TiW2TaCo8 (P3m1)

TiW2TaCo8 was modelled from TiW2MoCo8 (P3m1; itself made from TaMoCo4 by substitution) by replacing Mo by Ta.

Method
r2SCAN: meta-GGA DFT (VASP), gave the structure
PBEsol: plane-wave DFT (VASP), relaxed for itself
MACE-MPA-0: machine-learned potential, relaxed for itself
v2-sregTM: meta-GGA DFT (VASP), at the r2SCAN geometry

Computing times, on virtual CPUs of a shared AMD EPYC server
Method | k-points | One run
r2SCAN (VASP) | 8×8×5 | not given
r2SCAN (GPAW) | 8×8×5 | 15 min on 8 CPUs
PBEsol (VASP) | 8×8×5 | not given
v2-sregTM (VASP) | 8×8×5 | not given
MACE-MPA-0 | n/a | under 1 s on 1 CPU
PBEsol+DMFT (w2dynamics) | 8×8×4 | not given
One run is the wall time to compute the 12-atom cell from scratch, at fixed geometry with those k-points, plus any analysis of its bands, orbitals and charges, which differs between methods. DMFT's k-points and times are for primitive cells, which can have fewer atoms, and one run covers its bands and all the iterations of its loop.

r2SCAN tends to overstate a metal's moments. v2-sregTM is a simplified and regularised form of Tao and Mo's meta-GGA. The density of states is a broadened average over interpolated bands, and can be 20% or more from the value at the Fermi level itself. The spins were started parallel, and another order may lie lower.

Structure
data_TiW2TaCo8
_symmetry_space_group_name_H-M 'P3m1'
_symmetry_Int_Tables_number 156
_cell_length_a 4.732
_cell_length_b 4.732
_cell_length_c 7.706
_cell_angle_alpha 90
_cell_angle_beta 90
_cell_angle_gamma 120
loop_
_atom_site_label
_atom_site_fract_x
_atom_site_fract_y
_atom_site_fract_z
Ti1 0.3333 0.6667 0.0542
Co1 0 0 0.4983
Co2 0 0 0.9995
Co3 0.3415 0.1708 0.2491
Co4 0.1702 0.3403 0.751
Ta1 0.3333 0.6667 0.4438
W1 0.6667 0.3333 0.5676
W2 0.6667 0.3333 0.9362

Stability
At 0 K, MACE-MPA-0 finds no imaginary vibration in a supercell of 48 atoms.

Properties
Formation energy (eV/atom): r2SCAN gives −0.047, PBEsol gives −0.160, MACE-MPA-0 gives −0.130
Spin moment per atom (μB): r2SCAN gives 1.17, PBEsol gives 0.16, v2-sregTM gives 0.76
Volume per atom (Å³): r2SCAN gives 12.45, PBEsol gives 11.77, MACE-MPA-0 gives 12.37
Bulk modulus (GPa): MACE-MPA-0 gives 210
Density of states within 0.4 eV of E_F (states/eV per atom): r2SCAN gives 1.10, PBEsol gives 1.46, v2-sregTM gives 1.43

It has no band gap in r2SCAN, and the states at the Fermi level are mainly Co d. Dynamical mean-field theory (PBEsol+DMFT in w2dynamics; U = 7.3 eV and J = 0.88 eV on Co d; U = 3.7 eV and J = 0.57 eV on Ti d) describes the paramagnet at 600 K. Such results depend on U and J. The paramagnet is a Fermi liquid. It has a mass enhancement of 1.5 and no large unscreened d moment.